Relaxed structures: Nb2VSi6

In Nb2VSi6, every V atom was replaced by Cr or Hf. Each began in the structure of Nb2VSi6, and the atoms and the lattice relaxed within its symmetry.

Nb2HfSi6 (C222), held on the lattice of Nb2VSi6, relaxed in PBEsol (VASP):
{"group": "C222", "cell": {"a": 4.676, "b": 8.186, "c": 6.487}, "sites": [["Hf", "2c", 0, 0.5, 0.5], ["Nb", "4k", 0.25, 0.25, 0.8325], ["Si", "4h", 0, 0.1578, 0.5], ["Si", "8l", 0.2412, 0.0818, 0.1632]]}
